Relaxed structures: ScAl5N6

One point defect at a time was put into ScAl5N6: Al vacancy (site 3 of 5); N interstitial. The perfect cell has 48 atoms. Its lattice was held, and the atoms relaxed.

ScAl5N6 (P3m1), relaxed in r2SCAN+D3(BJ):
{"group": "P3m1", "cell": {"a": 3.153, "c": 15.22}, "sites": [["Al", "1a", 0, 0, 0.1719], ["Al", "1a", 0, 0, 0.4947], ["Al", "1c", "2/3", "1/3", 0.0108], ["Al", "1c", "2/3", "1/3", 0.3333], ["Al", "1c", "2/3", "1/3", 0.6558], ["N", "1a", 0, 0, 0.0474], ["N", "1a", 0, 0, 0.3702], ["N", "1a", 0, 0, 0.6936], ["N", "1c", "2/3", "1/3", 0.2088], ["N", "1c", "2/3", "1/3", 0.5313], ["N", "1c", "2/3", "1/3", 0.8874], ["Sc", "1a", 0, 0, 0.8347]]}

A neutral Al vacancy (site 3 of 5) in ScAl5N6 (P3m1), 48-atom cell, spin-polarized, relaxed in HSE06:
{"group": "P3m1", "cell": {"a": 6.325, "c": 15.245}, "sites": [["Al", "1a", 0, 0, 0.0104], ["Al", "1a", 0, 0, 0.6554], ["Al", "1c", "2/3", "1/3", 0.1697], ["Al", "1c", "2/3", "1/3", 0.4964], ["Al", "3d", 0.1678, 0.3355, 0.496], ["Al", "3d", 0.1704, 0.3409, 0.1715], ["Al", "3d", 0.5001, 0.0001, 0.0097], ["Al", "3d", 0.5005, 0.0009, 0.6572], ["Al", "3d", 0.5029, 0.0058, 0.3318], ["N", "1a", 0, 0, 0.1932], ["N", "1a", 0, 0, 0.5304], ["N", "1a", 0, 0, 0.8875], ["N", "1c", "2/3", "1/3", 0.0459], ["N", "1c", "2/3", "1/3", 0.3703], ["N", "1c", "2/3", "1/3", 0.6966], ["N", "3d", 0.0011, 0.5005, 0.887], ["N", "3d", 0.1663, 0.3326, 0.6948], ["N", "3d", 0.1671, 0.3342, 0.047], ["N", "3d", 0.1864, 0.3728, 0.3735], ["N", "3d", 0.501, 0.002, 0.2075], ["N", "3d", 0.5011, 0.0021, 0.534], ["Sc", "1c", "2/3", "1/3", 0.836], ["Sc", "3d", 0.1664, 0.3329, 0.8348]]}

A neutral Al vacancy (site 3 of 5) in ScAl5N6 (P3m1), 48-atom cell, spin-polarized, relaxed in PBEsol (doubtful):
{"group": "P3m1", "cell": {"a": 6.336, "c": 15.248}, "sites": [["Al", "1a", 0, 0, 0.0109], ["Al", "1a", 0, 0, 0.6561], ["Al", "1c", "2/3", "1/3", 0.1693], ["Al", "1c", "2/3", "1/3", 0.4965], ["Al", "3d", 0.1678, 0.3356, 0.4959], ["Al", "3d", 0.169, 0.338, 0.1723], ["Al", "3d", 0.5001, 0.0001, 0.0098], ["Al", "3d", 0.5005, 0.0009, 0.6578], ["Al", "3d", 0.5031, 0.0063, 0.3311], ["N", "1a", 0, 0, 0.1946], ["N", "1a", 0, 0, 0.5303], ["N", "1a", 0, 0, 0.8873], ["N", "1c", "2/3", "1/3", 0.0453], ["N", "1c", "2/3", "1/3", 0.3703], ["N", "1c", "2/3", "1/3", 0.6971], ["N", "3d", 0.0014, 0.5007, 0.8867], ["N", "3d", 0.1662, 0.3324, 0.6951], ["N", "3d", 0.167, 0.3341, 0.0467], ["N", "3d", 0.187, 0.374, 0.3731], ["N", "3d", 0.501, 0.002, 0.5341], ["N", "3d", 0.5012, 0.0024, 0.2069], ["Sc", "1c", "2/3", "1/3", 0.8361], ["Sc", "3d", 0.1663, 0.3327, 0.8348]]}

A neutral Al vacancy (site 3 of 5) in ScAl5N6 (P3m1), 48-atom cell, spin-polarized, relaxed in r2SCAN:
{"group": "P3m1", "cell": {"a": 6.327, "c": 15.274}, "sites": [["Al", "1a", 0, 0, 0.0108], ["Al", "1a", 0, 0, 0.6555], ["Al", "1c", "2/3", "1/3", 0.1698], ["Al", "1c", "2/3", "1/3", 0.4961], ["Al", "3d", 0.1675, 0.3351, 0.4958], ["Al", "3d", 0.1699, 0.3398, 0.1718], ["Al", "3d", 0.5001, 0.0002, 0.0099], ["Al", "3d", 0.5004, 0.0008, 0.657], ["Al", "3d", 0.503, 0.006, 0.3316], ["N", "1a", 0, 0, 0.1935], ["N", "1a", 0, 0, 0.5304], ["N", "1a", 0, 0, 0.888], ["N", "1c", "2/3", "1/3", 0.0462], ["N", "1c", "2/3", "1/3", 0.3704], ["N", "1c", "2/3", "1/3", 0.6961], ["N", "3d", 0.0011, 0.5005, 0.8875], ["N", "3d", 0.1663, 0.3326, 0.6945], ["N", "3d", 0.1671, 0.3343, 0.0471], ["N", "3d", 0.1861, 0.3723, 0.3735], ["N", "3d", 0.501, 0.0019, 0.5338], ["N", "3d", 0.501, 0.002, 0.2076], ["Sc", "1c", "2/3", "1/3", 0.8357], ["Sc", "3d", 0.1664, 0.3328, 0.8346]]}

A neutral Al vacancy (site 3 of 5) in ScAl5N6 (P3m1), 48-atom cell, spin-polarized, relaxed in r2SCAN+D3(BJ):
{"group": "P3m1", "cell": {"a": 6.307, "c": 15.22}, "sites": [["Al", "1a", 0, 0, 0.011], ["Al", "1a", 0, 0, 0.6555], ["Al", "1c", "2/3", "1/3", 0.1697], ["Al", "1c", "2/3", "1/3", 0.4961], ["Al", "3d", 0.1674, 0.3348, 0.4957], ["Al", "3d", 0.1698, 0.3396, 0.1721], ["Al", "3d", 0.5001, 0.0002, 0.0101], ["Al", "3d", 0.5004, 0.0008, 0.6569], ["Al", "3d", 0.5031, 0.0063, 0.3315], ["N", "1a", 0, 0, 0.1941], ["N", "1a", 0, 0, 0.5304], ["N", "1a", 0, 0, 0.8881], ["N", "1c", "2/3", "1/3", 0.0461], ["N", "1c", "2/3", "1/3", 0.3704], ["N", "1c", "2/3", "1/3", 0.696], ["N", "3d", 0.0011, 0.5006, 0.8876], ["N", "3d", 0.1663, 0.3326, 0.6944], ["N", "3d", 0.1671, 0.3342, 0.0473], ["N", "3d", 0.1854, 0.3708, 0.3731], ["N", "3d", 0.5009, 0.0018, 0.5336], ["N", "3d", 0.5011, 0.0022, 0.2075], ["Sc", "1c", "2/3", "1/3", 0.8356], ["Sc", "3d", 0.1664, 0.3328, 0.8346]]}

A neutral N interstitial in ScAl5N6 (P3m1), 48-atom cell, spin-polarized, relaxed in HSE06:
49
Lattice="3.1627 -5.478 0 -6.3255 0 0 0 0 -15.2448" pbc="T T T"
N -0.022 -1.956 -13.78
N -1.524 -4.421 -13.589
N 1.479 -4.421 -13.589
N -3.185 -1.748 -13.539
Sc -0.022 -0.01 -13.405
Sc -0.022 -5.396 -12.714
Sc -4.806 -2.612 -12.712
Sc -1.564 -2.612 -12.712
N -0.022 -0.713 -11.505
N -1.62 -2.859 -10.496
N 1.576 -2.859 -10.496
N -3.185 -0.088 -10.513
N -0.022 -0.01 -10.341
Al -0.022 -2.033 -9.956
Al -1.535 -4.623 -9.906
Al 1.49 -4.623 -9.906
Al -3.185 -1.919 -9.947
N -0.022 -1.884 -8.073
N -1.598 -4.617 -8.032
N 1.553 -4.617 -8.032
N -3.185 -1.878 -8.049
Al -1.605 -2.786 -7.507
Al 1.561 -2.786 -7.507
Al -3.185 -0.054 -7.496
Al -0.022 -0.056 -7.513
N -1.598 -2.759 -5.623
N 1.554 -2.759 -5.623
N -3.185 -0.017 -5.622
N -0.022 -0.026 -5.635
Al -1.608 -4.588 -5.083
Al 1.563 -4.588 -5.083
Al -3.185 -1.839 -5.099
Al -0.022 -1.836 -5.069
N -1.612 -4.562 -3.199
N 1.568 -4.562 -3.199
N -3.185 -1.806 -3.235
N -0.022 -1.803 -3.18
Al -0.022 -5.47 -2.662
Al -4.746 -2.724 -2.689
Al -1.624 -2.724 -2.689
Al 3.14 -5.452 -2.605
N -0.022 -5.439 -0.785
N -4.733 -2.695 -0.833
N -1.637 -2.695 -0.833
N -3.185 -5.425 -0.669
Al -0.022 -1.861 -0.336
Al -1.544 -4.467 -0.218
Al 1.5 -4.467 -0.218
Al -3.185 -1.781 -0.185

A neutral N interstitial in ScAl5N6 (P3m1), 48-atom cell, spin-polarized, relaxed in PBEsol:
49
Lattice="3.168 -5.4872 0 -6.3361 0 0 0 0 -15.2475" pbc="T T T"
N -0.022 -1.96 -13.779
N -1.526 -4.423 -13.577
N 1.481 -4.423 -13.577
N -3.19 -1.752 -13.529
Sc -0.022 -0.009 -13.403
Sc -0.022 -5.405 -12.712
Sc -4.816 -2.611 -12.703
Sc -1.564 -2.611 -12.703
N -0.022 -0.745 -11.519
N -1.627 -2.862 -10.504
N 1.583 -2.862 -10.504
N -3.19 -0.089 -10.525
N -0.022 -0.025 -10.346
Al -0.022 -2.033 -9.968
Al -3.19 -1.921 -9.958
Al -1.541 -4.632 -9.92
Al 1.496 -4.632 -9.92
N -3.19 -1.881 -8.054
N -0.022 -1.892 -8.075
N -1.602 -4.627 -8.04
N 1.558 -4.627 -8.04
Al -1.609 -2.794 -7.516
Al 1.565 -2.794 -7.516
Al -3.19 -0.054 -7.506
Al -0.022 -0.06 -7.524
N -1.601 -2.764 -5.624
N 1.556 -2.764 -5.624
N -3.19 -0.016 -5.625
N -0.022 -0.026 -5.638
Al -1.611 -4.597 -5.087
Al 1.566 -4.597 -5.087
Al -3.19 -1.841 -5.105
Al -0.022 -1.839 -5.072
N -1.615 -4.569 -3.196
N 1.57 -4.569 -3.196
N -3.19 -1.806 -3.234
N -0.022 -1.804 -3.176
Al -0.022 -5.478 -2.659
Al -4.753 -2.728 -2.689
Al -1.628 -2.728 -2.689
Al 3.146 -5.458 -2.602
N -0.022 -5.446 -0.775
N -4.739 -2.696 -0.827
N -1.642 -2.696 -0.827
N -3.19 -5.429 -0.659
Al -0.022 -1.859 -0.339
Al -1.547 -4.471 -0.21
Al 1.503 -4.471 -0.21
Al -3.19 -1.782 -0.175

A neutral N interstitial in ScAl5N6 (P3m1), 48-atom cell, spin-polarized, relaxed in r2SCAN:
49
Lattice="3.1634 -5.4792 0 -6.3269 0 0 0 0 -15.2744" pbc="T T T"
N -0.022 -1.954 -13.813
N -1.522 -4.417 -13.619
N 1.477 -4.417 -13.619
N -3.186 -1.748 -13.571
Sc -0.022 -0.007 -13.423
Sc -0.022 -5.396 -12.734
Sc -4.809 -2.608 -12.731
Sc -1.563 -2.608 -12.731
N -0.022 -0.73 -11.532
N -1.622 -2.862 -10.51
N 1.577 -2.862 -10.51
N -3.186 -0.091 -10.531
N -0.022 -0.018 -10.354
Al -0.022 -2.032 -9.974
Al -3.186 -1.922 -9.965
Al -1.536 -4.627 -9.925
Al 1.492 -4.627 -9.925
N -3.186 -1.879 -8.065
N -0.022 -1.886 -8.087
N -1.599 -4.62 -8.049
N 1.554 -4.62 -8.049
Al -1.606 -2.788 -7.522
Al 1.562 -2.788 -7.522
Al -3.186 -0.055 -7.511
Al -0.022 -0.057 -7.527
N -1.599 -2.76 -5.635
N 1.554 -2.76 -5.635
N -3.186 -0.017 -5.635
N -0.022 -0.025 -5.647
Al -1.608 -4.589 -5.093
Al 1.563 -4.589 -5.093
Al -3.186 -1.839 -5.108
Al -0.022 -1.837 -5.079
N -1.612 -4.562 -3.207
N 1.567 -4.562 -3.207
N -3.186 -1.806 -3.242
N -0.022 -1.803 -3.189
Al -0.022 -5.47 -2.666
Al -4.747 -2.724 -2.693
Al -1.625 -2.724 -2.693
Al 3.141 -5.452 -2.613
N -0.022 -5.438 -0.787
N -4.735 -2.694 -0.836
N -1.637 -2.694 -0.836
N -3.186 -5.423 -0.675
Al -0.022 -1.857 -0.34
Al -1.546 -4.467 -0.219
Al 1.501 -4.467 -0.219
Al -3.186 -1.781 -0.187

A neutral N interstitial in ScAl5N6 (P3m1), 48-atom cell, spin-polarized, relaxed in r2SCAN+D3(BJ):
49
Lattice="3.1535 -5.462 0 -6.307 0 0 0 0 -15.2204" pbc="T T T"
N -0.022 -1.948 -13.768
N -1.517 -4.398 -13.569
N 1.473 -4.398 -13.569
N -3.176 -1.737 -13.522
Sc -0.022 -0.004 -13.383
Sc -0.022 -5.374 -12.686
Sc -4.794 -2.593 -12.681
Sc -1.558 -2.593 -12.681
N -0.022 -0.732 -11.499
N -1.616 -2.856 -10.472
N 1.572 -2.856 -10.472
N -3.176 -0.096 -10.492
N -0.022 -0.028 -10.318
Al -1.532 -4.618 -9.891
Al 1.488 -4.618 -9.891
Al -0.022 -2.028 -9.935
Al -3.176 -1.919 -9.929
N -0.022 -1.882 -8.055
N -1.594 -4.608 -8.02
N 1.55 -4.608 -8.02
N -3.176 -1.876 -8.035
Al -1.602 -2.782 -7.495
Al 1.557 -2.782 -7.495
Al -3.176 -0.057 -7.485
Al -0.022 -0.059 -7.5
N -1.594 -2.752 -5.614
N 1.549 -2.752 -5.614
N -3.176 -0.018 -5.615
N -0.022 -0.026 -5.625
Al -1.603 -4.575 -5.075
Al 1.559 -4.575 -5.075
Al -3.176 -1.834 -5.092
Al -0.022 -1.832 -5.061
N -1.607 -4.547 -3.195
N 1.563 -4.547 -3.195
N -3.176 -1.798 -3.232
N -0.022 -1.796 -3.176
Al -0.022 -5.452 -2.658
Al -4.731 -2.714 -2.686
Al -1.62 -2.714 -2.686
Al 3.131 -5.433 -2.603
N -0.022 -5.419 -0.784
N -4.719 -2.683 -0.834
N -1.633 -2.683 -0.834
N -3.176 -5.403 -0.671
Al -0.022 -1.849 -0.344
Al -1.54 -4.449 -0.219
Al 1.496 -4.449 -0.219
Al -3.176 -1.772 -0.185
